Be6SeS5 (P31m)

Be6SeS5 was built from BeSe (C2/m) by replacing 83.3% of the Se by S in an ordered pattern.

How was it computed?
Structure relaxed by HSE06+D3 in the program VASP. Also run on that structure: the hybrid sX-LDA (VASP). Relaxed separately: r2SCAN+D3(BJ) (VASP) and the machine-learned potential PET-OMat-S+D3(BJ).

Computing times, on virtual CPUs of a shared Intel Xeon server
Method | k-points | One run
HSE06+D3 (VASP) | 2×2×2 | 88 s on 1 CPU
r2SCAN+D3(BJ) (VASP) | 5×5×4 | 2.1 min on 1 CPU
sX-LDA (VASP) | 3×3×3 | 15 min on 2 CPUs
PET-OMat-S+D3(BJ) | n/a | under 1 s on 1 CPU
One run is the wall time to compute the 12-atom cell from scratch, at fixed geometry with those k-points, plus any analysis of its bands, orbitals and charges, which differs between methods. Semilocal runs correct the energies, forces and stresses of HSE06+D3 (VASP) and sX-LDA (VASP) for a coarse k-mesh, and a single run's time leaves them out.

The formation energy's elemental references include the S8 molecule. HSE06+D3 (VASP): In tests on layered crystals, this functional mostly had a layer's own lattice within 1%, but put the layers 2 to 3% too far apart. sX-LDA is the LDA with full exact exchange under Thomas-Fermi (exponential) screening. This is VASP's form of it, with one range for all crystals, so its errors needn't be those of other published forms. sX-LDA typically makes a semiconductor's gap 0.5 eV too narrow. The HSE06+D3 k-mesh is coarse, which can put its gap about 0.1 eV off.

What does the calculation predict?
Property | HSE06+D3 | r2SCAN+D3(BJ) | PET-OMat-S+D3(BJ) | sX-LDA
Band gap (eV) | 4.48 | 3.93 | n/a | 4.06
Formation energy (eV/atom) | n/a | −1.076 | −0.972 | n/a
Volume per atom (Å³) | 16.23 | 16.07 | 15.59 | n/a
Bulk modulus (GPa) | 37 | 42 | 38 | n/a
Harmonic-mean electron mass (m_e) | n/a | 0.510 | n/a | 0.514
Harmonic-mean hole mass (m_e) | n/a | 0.81 | n/a | 0.64

In HSE06+D3 the gap is indirect; the valence edge is mainly S p and Se p.

What is known of its stability?
At 0 K, rev-vdW-DF2 in the program VASP finds no imaginary vibration at the zone centre.

Where are the atoms?
{"space_group": "P31m (No. 157)", "abc_angstrom": [6.011, 6.011, 6.222], "angles": [90, 90, 120], "sites": [["Be", "3c", 0, 0.3412, 0.3757], ["Be", "2b", 0.3333, 0.6667, 0.6301], ["Be", "1a", 0, 0, 0.6284], ["S", "3c", 0, 0.3329, 0.724], ["S", "2b", 0.3333, 0.6667, 0.28], ["Se", "1a", 0, 0, 0.2524]]}